Crystal record: Mg2NiAgSb2 (I-4c2)

The starting structure is that of MgAgSb (I-4c2), with the Ag on one of its sites replaced by Ni.

Method
VASP relaxed the atoms and the lattice in PBE, with PBE PAW potentials (Mg, Ni_pv, Ag, Sb), a 520 eV cutoff, Gaussian smearing of 0.1 eV and 4×4×4 k-points along the computed cell's own vectors. The spins are collinear and spin–orbit coupling is left out, so no moment has an orbital part. An atom's moment is the part within a sphere round it, so the atoms' moments needn't add up to the cell's.

Computing times, on virtual CPUs of a shared Intel Xeon server
Method | k-points | Work | Runs | Total CPU time
PBE (VASP) | 4×4×4 | 1 cell of 24 atoms, relaxed | 4 | 3.6 h
A total includes any relaxation, mostly from another method's geometry, and further runs for band edges, spin states, other properties or references, whose cells and meshes can differ.

The PBE formation energy is against the pure elements, each relaxed by the same method, and has no fitted corrections. In a test on known compounds, such values lay typically 0.05 eV per atom from measured enthalpies, and over 0.18 in one case of ten. It doesn't show whether the crystal is stable against other compounds.

Structure
The crystal is tetragonal (I-4c2). Its 24-atom cell in POSCAR format:
Mg2NiAgSb2
1.0
-4.4597 4.4597 6.2226
4.4597 -4.4597 6.2226
4.4597 4.4597 -6.2226
Mg Ni Ag Sb
8 4 4 8
Direct
0.3817 0.1121 0.7324
0.3797 0.6494 0.2676
0.8797 0.6121 0.7303
0.8817 0.1494 0.2697
0.8879 0.6203 0.2697
0.3506 0.6183 0.7303
0.3879 0.1183 0.2676
0.8506 0.1203 0.7324
0.0014 0.0014 0.5027
0.4986 0.4986 0.4973
0.9986 0.5014 0
0.5014 0.9986 0
0.25 0.25 0
0.75 0.75 0
0.5 0.5 0
0 0 0
0.1412 0.8735 0.2696
0.6039 0.8716 0.7304
0.1039 0.3735 0.7324
0.6412 0.3716 0.2676
0.1265 0.3961 0.2676
0.1284 0.8588 0.7324
0.6265 0.3588 0.7304
0.6284 0.8961 0.2696

Spin moments in μB, in the same order of atoms:
PBE: 0.00 0.00 0.00 0.00 0.00 0.00 0.00 0.00 0.00 0.00 0.00 0.00 0.00 0.00 0.00 0.00 0.00 0.00 0.00 0.00 0.00 0.00 0.00 0.00

Results
Net spin moment of the 24-atom cell: PBE gives 0.00 μB
Formation energy: PBE gives −0.264 eV/atom
Volume: PBE gives 20.63 Å³ per atom

In PBE the state given has no atom with a moment of 0.1 μB or more, and no gap or one of under 0.1 eV. Its spins started with sizes of 1.5 μB on Ni. The crystal was first relaxed from a start with parallel spins, and two other patterns of signs were then tried at that geometry. Both ended with much the same moments as the first. An order that wasn't tried may lie lower. The relaxation kept the symmetry of the atoms and their starting spins. Any distortions of under 0.02 Å were then averaged out.